Relaxed structures: Hf2TiGeO8

One point defect at a time was put into Hf2TiGeO8: Hf vacancy (site 2 of 2); Ge-on-Hf antisite (site 2 of 2); Ti interstitial. The perfect cell has 36 atoms. Its lattice was held, and the atoms relaxed.

Hf2TiGeO8 (P2), relaxed in HSE06:
{"group": "P2", "cell": {"a": 5.418, "b": 5.438, "c": 5.711, "beta": 117.82}, "sites": [["Ge", "1d", 0.5, 0.2467, 0.5], ["Hf", "1a", 0, 0.4929, 0], ["Hf", "1b", 0, 0.7569, 0.5], ["O", "2e", 0.2121, 0.759, 0.9098], ["O", "2e", 0.2198, 0.4867, 0.4183], ["O", "2e", 0.3053, 0.0135, 0.5907], ["O", "2e", 0.3119, 0.2397, 0.1081], ["Ti", "1c", 0.5, 0.0056, 0]]}

A neutral Hf vacancy (site 2 of 2) in Hf2TiGeO8 (P2), 36-atom cell, spin-polarized, relaxed in HSE06:
35
Lattice="5.4178 5.4383 0.0233 2.6875 -5.4383 -5.0395 -2.7303 5.4383 -5.0629" pbc="T T T"
Hf 2.543 2.811 -9.938
O 5.365 5.419 -8.115
O 2.823 2.531 -7.894
Ge 4.13 6.818 -7.836
Hf 1.374 -1.43 -7.658
Ge 4.076 1.21 -7.444
O 5.412 2.54 -7.187
O -0.184 2.554 -7.245
O 2.78 -0.082 -7.148
O 3.193 5.947 -6.581
O 1.455 -1.521 -5.597
O 3.95 1.32 -5.601
O 1.516 4.26 -5.56
Hf 0.164 2.901 -5.365
O 1.105 1.104 -5.285
Ti 2.707 -0.112 -5.085
Hf 5.348 2.699 -5.088
Ti 2.689 10.803 -5.051
O 3.944 6.917 -4.942
Ti 2.608 5.396 -4.834
O -1.334 4.142 -4.716
O 6.694 1.199 -4.558
O 4.001 -1.204 -4.545
O 4.047 4.165 -4.523
O 1.28 6.783 -4.324
O 2.186 0.491 -3.412
O 0.191 2.628 -3.168
O 5.441 2.612 -3.004
O 2.621 5.374 -2.861
Hf 4.089 4.017 -2.445
Ge 1.235 1.465 -2.305
O -0.027 0.092 -1.978
O 2.636 2.664 -1.942
O 1.216 1.394 -0.461
O 4.156 4.023 -0.37

A neutral Hf vacancy (site 2 of 2) in Hf2TiGeO8 (P2), 36-atom cell, spin-polarized, relaxed in PBEsol (doubtful):
35
Lattice="5.4264 5.4434 0.0195 2.6953 -5.4434 -5.0343 -2.7311 5.4434 -5.0537" pbc="T T T"
Hf 2.546 2.819 -9.9
O -0.014 0.01 -8.113
O 2.804 2.471 -7.904
Ge 4.128 6.824 -7.805
Hf 1.362 -1.428 -7.656
Ge 4.086 1.219 -7.455
O -0.174 2.59 -7.263
O 5.409 2.573 -7.177
O 2.838 -0.146 -7.136
O 3.158 5.876 -6.652
O 1.442 -1.502 -5.58
O 3.96 1.313 -5.593
O 1.494 4.278 -5.492
Hf 0.146 2.89 -5.357
O 1.219 1.169 -5.266
Ti 2.734 -0.143 -5.104
Hf 5.355 2.696 -5.076
O 4.086 6.834 -4.985
Ti 2.685 10.813 -5.037
Ti 2.678 5.433 -4.867
O -1.345 4.152 -4.709
O 6.685 1.195 -4.552
O 4.018 -1.19 -4.46
O 4.03 4.116 -4.519
O 1.286 6.796 -4.374
O 2.19 0.504 -3.413
O 0.143 2.619 -3.163
O 5.446 2.636 -2.984
O 2.674 5.432 -2.867
Hf 4.08 4.024 -2.439
Ge 1.209 1.481 -2.289
O -0.015 0.074 -1.977
O 2.615 2.684 -1.941
O 1.183 1.431 -0.439
O 4.134 4.039 -0.364

A neutral Hf vacancy (site 2 of 2) in Hf2TiGeO8 (P2), 36-atom cell, spin-polarized, relaxed in r2SCAN:
35
Lattice="5.4303 5.4492 0.0208 2.696 -5.4492 -5.0286 -2.7343 5.4492 -5.0494" pbc="T T T"
Hf 2.552 2.825 -9.901
O 5.394 5.442 -8.08
O 2.813 2.51 -7.874
Ge 4.13 6.827 -7.811
Hf 1.375 -1.432 -7.645
Ge 4.086 1.217 -7.437
O -0.18 2.569 -7.255
O 5.418 2.556 -7.181
O 2.807 -0.103 -7.137
O 3.176 5.928 -6.608
O 1.478 -1.543 -5.578
O 3.943 1.338 -5.587
O 1.539 4.236 -5.52
Hf 0.156 2.899 -5.362
O 1.098 1.095 -5.281
Ti 2.723 -0.123 -5.08
Hf 5.362 2.701 -5.076
Ti 2.694 10.828 -5.034
O 4.016 6.901 -4.934
Ti 2.648 5.419 -4.845
O -1.322 4.169 -4.711
O 4.035 -1.179 -4.5
O 6.684 1.184 -4.549
O 4.07 4.164 -4.517
O 1.282 6.795 -4.34
O 2.184 0.501 -3.4
O 0.177 2.634 -3.16
O 5.458 2.631 -2.986
O 2.644 5.406 -2.846
Hf 4.095 4.029 -2.439
Ge 1.223 1.483 -2.29
O -0.025 0.096 -1.98
O 2.632 2.677 -1.942
O 1.194 1.432 -0.443
O 4.167 4.024 -0.362

A neutral Ge-on-Hf antisite (site 2 of 2) in Hf2TiGeO8 (P2), 36-atom cell, relaxed in HSE06:
36
Lattice="5.4178 5.4383 0.0233 2.6875 -5.4383 -5.0395 -2.7303 5.4383 -5.0629" pbc="T T T"
Hf 2.65 2.707 -10.025
O 5.34 5.503 -8.035
O 2.683 2.707 -7.92
Hf 1.354 -1.335 -7.577
Ge 1.311 4.117 -7.557
Ge 4.023 6.775 -7.63
Ge 4.007 1.356 -7.533
O -0.008 2.718 -7.213
O 2.739 0.068 -7.09
O 5.326 2.652 -7.135
O 2.657 5.447 -7.149
O 1.359 4.131 -5.668
O 3.999 6.742 -5.712
O 4.009 1.28 -5.551
O 1.402 -1.328 -5.495
Hf 0.002 2.669 -5.112
Ti 2.659 5.468 -5.113
Ti 2.697 -5.424 -5.041
Ti 2.709 0.008 -4.967
Hf 5.386 2.698 -5.033
O -1.393 4.1 -4.62
O 3.977 4.15 -4.601
O 6.789 1.305 -4.489
O 1.355 6.762 -4.481
O 4.014 -1.305 -4.363
O 1.407 1.277 -4.446
O 0.062 2.643 -2.971
O 2.623 5.517 -2.989
O 2.701 0.019 -2.914
O 5.45 2.655 -2.929
Ge 1.371 1.325 -2.483
Hf 4.023 4.13 -2.508
O 0.05 0.068 -2.055
O 2.629 2.662 -2.066
O 1.303 1.319 -0.518
O 4.081 4.14 -0.435

A neutral Ge-on-Hf antisite (site 2 of 2) in Hf2TiGeO8 (P2), 36-atom cell, relaxed in PBEsol:
36
Lattice="5.4264 5.4434 0.0195 2.6953 -5.4434 -5.0343 -2.7311 5.4434 -5.0537" pbc="T T T"
Hf 2.66 2.716 -10.023
O 5.359 5.501 -8.026
O 2.684 2.716 -7.918
Hf 1.358 -1.342 -7.569
Ge 4.038 6.783 -7.619
Ge 4.018 1.361 -7.525
Ge 1.323 4.117 -7.546
O -0.007 2.714 -7.193
O 2.743 0.06 -7.081
O 5.347 2.661 -7.134
O 2.668 5.456 -7.129
O 4.011 6.752 -5.687
O 1.362 4.133 -5.644
O 1.403 -1.332 -5.489
O 4.023 1.291 -5.55
Hf 0.005 2.674 -5.094
Ti 2.669 5.474 -5.09
Ti 2.716 0.005 -4.976
Hf 5.4 2.708 -5.03
O -1.391 4.101 -4.616
O 3.993 4.149 -4.599
O 6.801 1.31 -4.496
O 1.353 6.777 -4.471
O 4.024 -1.307 -4.378
O 1.41 1.281 -4.446
O 0.06 2.65 -2.961
O 2.635 5.515 -2.989
O 2.71 0.014 -2.922
O 5.455 2.663 -2.927
Ge 1.376 1.324 -2.481
Hf 4.036 4.127 -2.509
O 0.045 0.061 -2.055
O 2.642 2.671 -2.07
O 1.311 1.321 -0.517
O 4.087 4.141 -0.436
Ti 0.009 0.01 -0.003

A neutral Ge-on-Hf antisite (site 2 of 2) in Hf2TiGeO8 (P2), 36-atom cell, relaxed in r2SCAN:
36
Lattice="5.4303 5.4492 0.0208 2.696 -5.4492 -5.0286 -2.7343 5.4492 -5.0494" pbc="T T T"
Hf 2.66 2.715 -10.005
O 5.355 5.513 -8.005
O 2.688 2.716 -7.896
Hf 1.36 -1.339 -7.56
Ge 4.037 6.79 -7.613
Ge 4.02 1.361 -7.517
Ge 1.32 4.122 -7.538
O -0.006 2.721 -7.2
O 2.747 0.068 -7.088
O 5.343 2.659 -7.13
O 2.666 5.459 -7.141
O 4.013 6.76 -5.693
O 1.361 4.137 -5.648
O 1.405 -1.333 -5.478
O 4.025 1.288 -5.541
Hf 0.004 2.675 -5.096
Ti 2.668 5.48 -5.097
Ti 2.718 0.007 -4.96
Hf 5.401 2.706 -5.024
O -1.392 4.106 -4.614
O 3.992 4.154 -4.597
O 6.805 1.311 -4.487
O 1.356 6.781 -4.467
O 4.027 -1.31 -4.362
O 1.41 1.284 -4.437
O 0.062 2.649 -2.953
O 2.632 5.526 -2.97
O 2.711 0.016 -2.899
O 5.464 2.66 -2.916
Ge 1.376 1.328 -2.478
Hf 4.035 4.135 -2.505
O 0.051 0.064 -2.064
O 2.64 2.667 -2.072
O 1.309 1.326 -0.516
O 4.088 4.146 -0.431
Ti 0.009 0.013 -0.002

A neutral Ti interstitial in Hf2TiGeO8 (P2), 36-atom cell, spin-polarized, relaxed in HSE06:
37
Lattice="5.4178 5.4383 0.0233 2.6875 -5.4383 -5.0395 -2.7303 5.4383 -5.0629" pbc="T T T"
Ti 0.012 -0.034 -10.036
Hf 2.7 2.759 -9.976
O 2.427 2.617 -7.852
O 5.423 5.106 -7.939
Hf 1.399 -1.698 -7.655
Ge 3.882 6.825 -7.702
Hf 1.337 4.437 -7.554
Ge 4.035 1.186 -7.533
Ti 0.901 1.304 -7.422
O 2.613 -0.021 -7.243
O 5.313 2.485 -7.189
O -0.094 3.207 -7.128
O 2.669 5.77 -6.893
O 3.87 1.282 -5.675
O 1.509 -1.609 -5.576
O 1.192 1.125 -5.46
O 1.536 4.171 -5.466
Ti 2.589 -0.062 -5.153
Hf 0.057 2.785 -5.158
Hf 5.316 2.63 -5.063
O 3.869 6.962 -4.957
Ti 2.79 5.562 -4.884
O 4.089 -1.159 -4.551
O -1.186 4.235 -4.615
O 4.101 4.198 -4.556
O 6.522 1.066 -4.518
O 1.246 6.715 -4.307
O 2.506 0.324 -3.226
O 0.348 2.543 -3.086
O 5.413 2.707 -3.009
O 2.59 5.357 -2.847
Hf 4.115 4.122 -2.425
Ge 1.385 1.375 -2.237
O 0.117 0.067 -1.991
O 2.759 2.594 -1.958
O 1.246 1.488 -0.407
O 4.199 3.976 -0.384

A neutral Ti interstitial in Hf2TiGeO8 (P2), 36-atom cell, spin-polarized, relaxed in PBEsol:
37
Lattice="5.4264 5.4434 0.0195 2.6953 -5.4434 -5.0343 -2.7311 5.4434 -5.0537" pbc="T T T"
Ti 0.005 -0.006 -9.997
Hf 2.712 2.768 -9.961
O 5.427 5.125 -7.961
O 2.447 2.603 -7.828
Hf 1.404 -1.694 -7.651
Hf 1.332 4.441 -7.566
Ge 3.932 6.832 -7.634
Ge 4.051 1.2 -7.531
Ti 0.962 1.304 -7.368
O 2.605 -0.008 -7.278
O 5.334 2.502 -7.189
O -0.097 3.182 -7.156
O 2.72 5.706 -6.896
O 3.888 1.294 -5.664
O 1.508 -1.628 -5.581
O 1.513 4.176 -5.461
O 1.158 1.14 -5.424
Ti 2.579 -0.061 -5.161
Hf 0.026 2.793 -5.164
Hf 5.337 2.627 -5.049
O 3.841 6.994 -5.021
Ti 2.784 5.546 -4.89
O -1.213 4.261 -4.633
O 4.131 -1.168 -4.547
O 6.582 1.084 -4.511
O 4.123 4.198 -4.543
O 1.253 6.72 -4.326
O 2.534 0.32 -3.196
O 0.327 2.548 -3.087
O 5.421 2.687 -2.988
O 2.605 5.361 -2.843
Hf 4.123 4.12 -2.421
Ge 1.387 1.374 -2.24
O 0.104 0.058 -1.957
O 2.759 2.621 -1.943
O 1.24 1.474 -0.394
O 4.241 3.991 -0.361

A neutral Ti interstitial in Hf2TiGeO8 (P2), 36-atom cell, spin-polarized, relaxed in r2SCAN:
37
Lattice="5.4303 5.4492 0.0208 2.696 -5.4492 -5.0286 -2.7343 5.4492 -5.0494" pbc="T T T"
Ti 0.017 -0.015 -9.991
Hf 2.722 2.777 -9.952
O 5.423 5.101 -7.944
O 2.451 2.613 -7.824
Ge 3.909 6.839 -7.668
Hf 1.404 -1.715 -7.65
Ge 4.037 1.187 -7.518
Hf 1.346 4.45 -7.544
Ti 0.928 1.301 -7.397
O 2.61 -0.023 -7.261
O 5.328 2.484 -7.189
O -0.093 3.211 -7.144
O 2.697 5.767 -6.876
O 3.868 1.302 -5.66
O 1.513 -1.641 -5.576
O 1.155 1.12 -5.428
O 1.54 4.162 -5.449
Hf 0.036 2.787 -5.166
Ti 2.575 -0.064 -5.149
Hf 5.326 2.63 -5.055
Ti 2.786 5.568 -4.872
O 3.845 7.012 -4.927
O -1.184 4.276 -4.629
O 4.136 -1.159 -4.54
O 6.55 1.062 -4.509
O 4.131 4.216 -4.547
O 1.236 6.714 -4.311
O 2.529 0.328 -3.187
O 0.352 2.552 -3.082
O 5.433 2.704 -2.995
O 2.594 5.362 -2.821
Hf 4.131 4.133 -2.423
Ge 1.395 1.383 -2.235
O 0.11 0.075 -1.974
O 2.768 2.617 -1.947
O 1.242 1.492 -0.397
O 4.258 3.981 -0.368
